Relaxed structures: Mn2Ni4PtPd

Biaxial strain was applied to Mn2Ni4PtPd in the (001) plane. Positive strain is tensile. Indices refer to the conventional cell of the ordered crystal (Pmmm). On the tetragonal axes of the simpler crystal in which Mn and Ni aren't told apart, (001) is of the type {001}. The atoms and the rest of the lattice relaxed, so that the only stress is the imposed one.

Mn2Ni4PtPd (Pmmm), spin-polarized, relaxed in r2SCAN:
{"group": "Pmmm", "cell": {"a": 3.673, "b": 3.695, "c": 7.379}, "sites": [["Mn", "2r", 0, 0.5, 0.2506], ["Ni", "1f", 0.5, 0.5, 0], ["Ni", "1h", 0.5, 0.5, 0.5], ["Ni", "2s", 0.5, 0, 0.2501], ["Pd", "1c", 0, 0, 0.5], ["Pt", "1a", 0, 0, 0]]}

Mn2Ni4PtPd (Pmmm), spin-polarized, relaxed in PBEsol:
{"group": "Pmmm", "cell": {"a": 3.634, "b": 3.642, "c": 7.287}, "sites": [["Mn", "2r", 0, 0.5, 0.2504], ["Ni", "1f", 0.5, 0.5, 0], ["Ni", "1h", 0.5, 0.5, 0.5], ["Ni", "2s", 0.5, 0, 0.2504], ["Pd", "1c", 0, 0, 0.5], ["Pt", "1a", 0, 0, 0]]}

Mn2Ni4PtPd (Pmmm), spin-polarized, relaxed in HSE06 (doubtful: it relaxed to a cell whose proportions differ from the given one's by over 8%):
{"group": "Pmmm", "cell": {"a": 3.68, "b": 3.952, "c": 7.344}, "sites": [["Mn", "2s", 0.5, 0, 0.2497], ["Ni", "1f", 0.5, 0.5, 0], ["Ni", "1h", 0.5, 0.5, 0.5], ["Ni", "2r", 0, 0.5, 0.2493], ["Pd", "1c", 0, 0, 0.5], ["Pt", "1a", 0, 0, 0]]}

Mn2Ni4PtPd (Pmmm), spin-polarized, relaxed in HISS:
{"group": "Pmmm", "cell": {"a": 3.745, "b": 3.952, "c": 7.506}, "sites": [["Mn", "2s", 0.5, 0, 0.249], ["Ni", "1f", 0.5, 0.5, 0], ["Ni", "1h", 0.5, 0.5, 0.5], ["Ni", "2r", 0, 0.5, 0.2488], ["Pd", "1c", 0, 0, 0.5], ["Pt", "1a", 0, 0, 0]]}

Mn2Ni4PtPd (Pmmm), +0.75% biaxial strain in the (001) plane, spin-polarized, relaxed in r2SCAN:
{"group": "Pmmm", "cell": {"a": 3.701, "b": 3.723, "c": 7.319}, "sites": [["Mn", "2r", 0, 0.5, 0.2506], ["Ni", "1f", 0.5, 0.5, 0], ["Ni", "1h", 0.5, 0.5, 0.5], ["Ni", "2s", 0.5, 0, 0.2501], ["Pd", "1c", 0, 0, 0.5], ["Pt", "1a", 0, 0, 0]]}

Mn2Ni4PtPd (Pmmm), +0.75% biaxial strain in the (001) plane, spin-polarized, relaxed in PBEsol:
{"group": "Pmmm", "cell": {"a": 3.661, "b": 3.669, "c": 7.225}, "sites": [["Mn", "2r", 0, 0.5, 0.2504], ["Ni", "1f", 0.5, 0.5, 0], ["Ni", "1h", 0.5, 0.5, 0.5], ["Ni", "2s", 0.5, 0, 0.2503], ["Pd", "1c", 0, 0, 0.5], ["Pt", "1a", 0, 0, 0]]}

Mn2Ni4PtPd (Pmmm), +0.75% biaxial strain in the (001) plane, spin-polarized, relaxed in HSE06:
{"group": "Pmmm", "cell": {"a": 3.676, "b": 3.923, "c": 7.375}, "sites": [["Mn", "2s", 0.5, 0, 0.2497], ["Ni", "1f", 0.5, 0.5, 0], ["Ni", "1h", 0.5, 0.5, 0.5], ["Ni", "2r", 0, 0.5, 0.2494], ["Pd", "1c", 0, 0, 0.5], ["Pt", "1a", 0, 0, 0]]}

Mn2Ni4PtPd (Pmmm), +0.75% biaxial strain in the (001) plane, spin-polarized, relaxed in HISS:
{"group": "Pmmm", "cell": {"a": 3.778, "b": 3.982, "c": 7.423}, "sites": [["Mn", "2s", 0.5, 0, 0.249], ["Ni", "1f", 0.5, 0.5, 0], ["Ni", "1h", 0.5, 0.5, 0.5], ["Ni", "2r", 0, 0.5, 0.2489], ["Pd", "1c", 0, 0, 0.5], ["Pt", "1a", 0, 0, 0]]}

Mn2Ni4PtPd (Pmmm), +1.5% biaxial strain in the (001) plane, spin-polarized, relaxed in r2SCAN:
{"group": "Pmmm", "cell": {"a": 3.728, "b": 3.751, "c": 7.257}, "sites": [["Mn", "2r", 0, 0.5, 0.2506], ["Ni", "1f", 0.5, 0.5, 0], ["Ni", "1h", 0.5, 0.5, 0.5], ["Ni", "2s", 0.5, 0, 0.2501], ["Pd", "1c", 0, 0, 0.5], ["Pt", "1a", 0, 0, 0]]}

Mn2Ni4PtPd (Pmmm), +1.5% biaxial strain in the (001) plane, spin-polarized, relaxed in PBEsol:
{"group": "Pmmm", "cell": {"a": 3.688, "b": 3.697, "c": 7.163}, "sites": [["Mn", "2r", 0, 0.5, 0.2503], ["Ni", "1f", 0.5, 0.5, 0], ["Ni", "1h", 0.5, 0.5, 0.5], ["Ni", "2s", 0.5, 0, 0.2503], ["Pd", "1c", 0, 0, 0.5], ["Pt", "1a", 0, 0, 0]]}

Mn2Ni4PtPd (Pmmm), +1.5% biaxial strain in the (001) plane, spin-polarized, relaxed in HSE06:
{"group": "Pmmm", "cell": {"a": 3.703, "b": 3.953, "c": 7.31}, "sites": [["Mn", "2s", 0.5, 0, 0.2497], ["Ni", "1f", 0.5, 0.5, 0], ["Ni", "1h", 0.5, 0.5, 0.5], ["Ni", "2r", 0, 0.5, 0.2493], ["Pd", "1c", 0, 0, 0.5], ["Pt", "1a", 0, 0, 0]]}

Mn2Ni4PtPd (Pmmm), +1.5% biaxial strain in the (001) plane, spin-polarized, relaxed in HISS:
{"group": "Pmmm", "cell": {"a": 3.806, "b": 4.012, "c": 7.352}, "sites": [["Mn", "2s", 0.5, 0, 0.249], ["Ni", "1f", 0.5, 0.5, 0], ["Ni", "1h", 0.5, 0.5, 0.5], ["Ni", "2r", 0, 0.5, 0.2488], ["Pd", "1c", 0, 0, 0.5], ["Pt", "1a", 0, 0, 0]]}

Mn2Ni4PtPd (Pmmm), +2.25% biaxial strain in the (001) plane, spin-polarized, relaxed in r2SCAN:
{"group": "Pmmm", "cell": {"a": 3.756, "b": 3.779, "c": 7.193}, "sites": [["Mn", "2r", 0, 0.5, 0.2506], ["Ni", "1f", 0.5, 0.5, 0], ["Ni", "1h", 0.5, 0.5, 0.5], ["Ni", "2s", 0.5, 0, 0.2502], ["Pd", "1c", 0, 0, 0.5], ["Pt", "1a", 0, 0, 0]]}

Mn2Ni4PtPd (Pmmm), +2.25% biaxial strain in the (001) plane, spin-polarized, relaxed in PBEsol:
{"group": "Pmmm", "cell": {"a": 3.715, "b": 3.724, "c": 7.101}, "sites": [["Mn", "2r", 0, 0.5, 0.2503], ["Ni", "1f", 0.5, 0.5, 0], ["Ni", "1h", 0.5, 0.5, 0.5], ["Ni", "2s", 0.5, 0, 0.2503], ["Pd", "1c", 0, 0, 0.5], ["Pt", "1a", 0, 0, 0]]}

Mn2Ni4PtPd (Pmmm), +2.25% biaxial strain in the (001) plane, spin-polarized, relaxed in HSE06:
{"group": "Pmmm", "cell": {"a": 3.73, "b": 3.982, "c": 7.243}, "sites": [["Mn", "2s", 0.5, 0, 0.2497], ["Ni", "1f", 0.5, 0.5, 0], ["Ni", "1h", 0.5, 0.5, 0.5], ["Ni", "2r", 0, 0.5, 0.249], ["Pd", "1c", 0, 0, 0.5], ["Pt", "1a", 0, 0, 0]]}

Mn2Ni4PtPd (Pmmm), +2.25% biaxial strain in the (001) plane, spin-polarized, relaxed in HISS:
{"group": "Pmmm", "cell": {"a": 3.834, "b": 4.041, "c": 7.265}, "sites": [["Mn", "2s", 0.5, 0, 0.2483], ["Ni", "1f", 0.5, 0.5, 0], ["Ni", "1h", 0.5, 0.5, 0.5], ["Ni", "2r", 0, 0.5, 0.2476], ["Pd", "1c", 0, 0, 0.5], ["Pt", "1a", 0, 0, 0]]}

Mn2Ni4PtPd (Pmmm), +2.25% biaxial strain in the (001) plane, other dimensions held, spin-polarized, relaxed in r2SCAN:
{"group": "Pmmm", "cell": {"a": 3.756, "b": 3.779, "c": 7.379}, "sites": [["Mn", "2r", 0, 0.5, 0.2502], ["Ni", "1f", 0.5, 0.5, 0], ["Ni", "1h", 0.5, 0.5, 0.5], ["Ni", "2s", 0.5, 0, 0.2497], ["Pd", "1c", 0, 0, 0.5], ["Pt", "1a", 0, 0, 0]]}

Mn2Ni4PtPd (Pmmm), +2.25% biaxial strain in the (001) plane, other dimensions held, spin-polarized, relaxed in PBEsol:
{"group": "Pmmm", "cell": {"a": 3.715, "b": 3.724, "c": 7.287}, "sites": [["Mn", "2r", 0, 0.5, 0.25], ["Ni", "1f", 0.5, 0.5, 0], ["Ni", "1h", 0.5, 0.5, 0.5], ["Ni", "2s", 0.5, 0, 0.2499], ["Pd", "1c", 0, 0, 0.5], ["Pt", "1a", 0, 0, 0]]}

Mn2Ni4PtPd (Pmmm), +2.25% biaxial strain in the (001) plane, other dimensions held, spin-polarized, relaxed in HSE06:
{"group": "Pmmm", "cell": {"a": 3.73, "b": 3.982, "c": 7.531}, "sites": [["Mn", "2s", 0.5, 0, 0.2461], ["Ni", "1f", 0.5, 0.5, 0], ["Ni", "1h", 0.5, 0.5, 0.5], ["Ni", "2r", 0, 0.5, 0.2452], ["Pd", "1c", 0, 0, 0.5], ["Pt", "1a", 0, 0, 0]]}

Mn2Ni4PtPd (Pmmm), +2.25% biaxial strain in the (001) plane, other dimensions held, spin-polarized, relaxed in HISS:
{"group": "Pmmm", "cell": {"a": 3.834, "b": 4.041, "c": 7.498}, "sites": [["Mn", "2s", 0.5, 0, 0.2482], ["Ni", "1f", 0.5, 0.5, 0], ["Ni", "1h", 0.5, 0.5, 0.5], ["Ni", "2r", 0, 0.5, 0.2481], ["Pd", "1c", 0, 0, 0.5], ["Pt", "1a", 0, 0, 0]]}
